Relaxed structures: HfTa2C3

One point defect at a time was put into HfTa2C3: Hf vacancy; Ta-on-Hf antisite; Ta vacancy. The perfect cell has 24 atoms. Its lattice was held, and the atoms relaxed.

HfTa2C3 (P-3m1), relaxed in r2SCAN (VASP):
{"group": "P-3m1", "cell": {"a": 3.196, "c": 7.817}, "sites": [["C", "1b", 0, 0, 0.5], ["C", "2d", "1/3", "2/3", 0.1739], ["Hf", "1a", 0, 0, 0], ["Ta", "2d", "1/3", "2/3", 0.6619]]}

A neutral Hf vacancy in HfTa2C3 (P-3m1), 24-atom cell, relaxed in r2SCAN (VASP):
{"group": "P-3m1", "cell": {"a": 6.392, "c": 7.817}, "sites": [["C", "1b", 0, 0, 0.5], ["C", "2d", "1/3", "2/3", 0.172], ["C", "3f", 0, 0.5, 0.5], ["C", "6i", 0.1701, 0.3401, 0.8185], ["Hf", "3e", 0, 0.5, 0], ["Ta", "2d", "1/3", "2/3", 0.6559], ["Ta", "6i", 0.1625, 0.3249, 0.3272]]}

A neutral Ta-on-Hf antisite in HfTa2C3 (P-3m1), 24-atom cell, relaxed in r2SCAN (VASP):
{"group": "P-3m1", "cell": {"a": 6.392, "c": 7.817}, "sites": [["C", "1b", 0, 0, 0.5], ["C", "2d", "1/3", "2/3", 0.1736], ["C", "3f", 0, 0.5, 0.5], ["C", "6i", 0.1647, 0.3294, 0.8286], ["Hf", "3e", 0, 0.5, 0], ["Ta", "1a", 0, 0, 0], ["Ta", "2d", "1/3", "2/3", 0.6653], ["Ta", "6i", 0.1662, 0.3323, 0.3377]]}

A neutral Ta-on-Hf antisite in HfTa2C3 (P-3m1), 24-atom cell, relaxed in PBE (VASP):
{"group": "P-3m1", "cell": {"a": 6.407, "c": 7.842}, "sites": [["C", "1b", 0, 0, 0.5], ["C", "2d", "1/3", "2/3", 0.174], ["C", "3f", 0, 0.5, 0.5], ["C", "6i", 0.1646, 0.3292, 0.8284], ["Hf", "3e", 0, 0.5, 0], ["Ta", "1a", 0, 0, 0], ["Ta", "2d", "1/3", "2/3", 0.6654], ["Ta", "6i", 0.1662, 0.3324, 0.3374]]}

A neutral Ta vacancy in HfTa2C3 (P-3m1), 24-atom cell, relaxed in r2SCAN (VASP):
{"group": "P3m1", "cell": {"a": 6.392, "c": 7.817}, "sites": [["C", "1a", 0, 0, 0.1752], ["C", "1b", "1/3", "2/3", 0.8238], ["C", "1c", "2/3", "1/3", 0.502], ["C", "3d", 0.0014, 0.5007, 0.1744], ["C", "3d", 0.1707, 0.3414, 0.4943], ["C", "3d", 0.3459, 0.173, 0.8294], ["Hf", "1c", "2/3", "1/3", 0.0079], ["Hf", "3d", 0.1643, 0.3286, 0.9908], ["Ta", "1b", "1/3", "2/3", 0.328], ["Ta", "3d", 0.3254, 0.1627, 0.3448], ["Ta", "3d", 0.5023, 0.0046, 0.6665]]}
